Relaxed structures: Au

Films of Au with (111) faces were cut to different thicknesses. Each has the bulk's composition, and bare surfaces. The in-plane lattice was held at the bulk's, and all atoms relaxed.

The (111) surface of Au (Fm-3m), 9.5 Å film, relaxed in PBEsol (GPAW):
4
Lattice="2.9023 0 0 -1.4511 2.5134 0 0 0 20.1024" pbc="T T F"
Au 0 1.676 6.504
Au 1.451 0.838 8.876
Au 0 0 11.227
Au 0 1.676 13.599

The (111) surface of Au (Fm-3m), 14.2 Å film, relaxed in PBEsol (GPAW):
6
Lattice="2.9023 0 0 -1.4511 2.5134 0 0 0 24.8373" pbc="T T F"
Au 0 1.676 6.476
Au 1.451 0.838 8.865
Au 0 0 11.229
Au 0 1.676 13.608
Au 1.451 0.838 15.972
Au 0 0 18.361
